Computed properties of CoAuAl (P3m1)

This crystal was modelled from CoAgAl (P3m1; itself made from Al by substitution) by replacing Ag by Au.

Method
Structure relaxed by PBEsol in the program GPAW. Also run on that structure: r2SCAN (VASP). Relaxed separately: the machine-learned potential SevenNet-0.

Computing times, on virtual CPUs of a shared server
Method | k-points | One run
PBEsol (GPAW) | 15×15×6 | 2.5 min on 2 CPUs
r2SCAN (VASP) | 15×15×6 | not given
SevenNet-0 | n/a | under 1 s on 1 CPU
One run is the wall time to compute the 3-atom cell from scratch, at fixed geometry with those k-points, plus any analysis of its bands, orbitals and charges, which differs between methods.

The density of states is a broadened average over interpolated bands, and can be 20% or more from the value at the Fermi level itself. The Fermi velocity is from interpolated bands, which at times puts it 10 to 20% too low. The spins were started parallel, and another order may lie lower.

Structure
data_CoAuAl
_symmetry_space_group_name_H-M 'P3m1'
_symmetry_Int_Tables_number 156
_cell_length_a 2.815
_cell_length_b 2.815
_cell_length_c 6.174
_cell_angle_alpha 90
_cell_angle_beta 90
_cell_angle_gamma 120
loop_
_atom_site_label
_atom_site_fract_x
_atom_site_fract_y
_atom_site_fract_z
Al1 0.6667 0.3333 0.6426
Co1 0.3333 0.6667 0.3554
Au1 0 0 0.002

Stability
At 0 K, SevenNet-0 finds no imaginary vibration in a supercell of 12 atoms.

Properties
Formation energy (eV/atom): PBEsol gives −0.043, SevenNet-0 gives −0.094
Spin moment per atom (μB): PBEsol gives 0.30, r2SCAN gives 0.49
Volume per atom (Å³): PBEsol gives 14.13, SevenNet-0 gives 14.38
Bulk modulus (GPa): SevenNet-0 gives 161
Density of states at E_F (states/eV per atom): PBEsol gives 0.74, r2SCAN gives 0.37
Mean Fermi velocity (10⁵ m/s): PBEsol gives 3.2, r2SCAN gives 5.3

It has no band gap in PBEsol, and the states at the Fermi level are mainly Co d.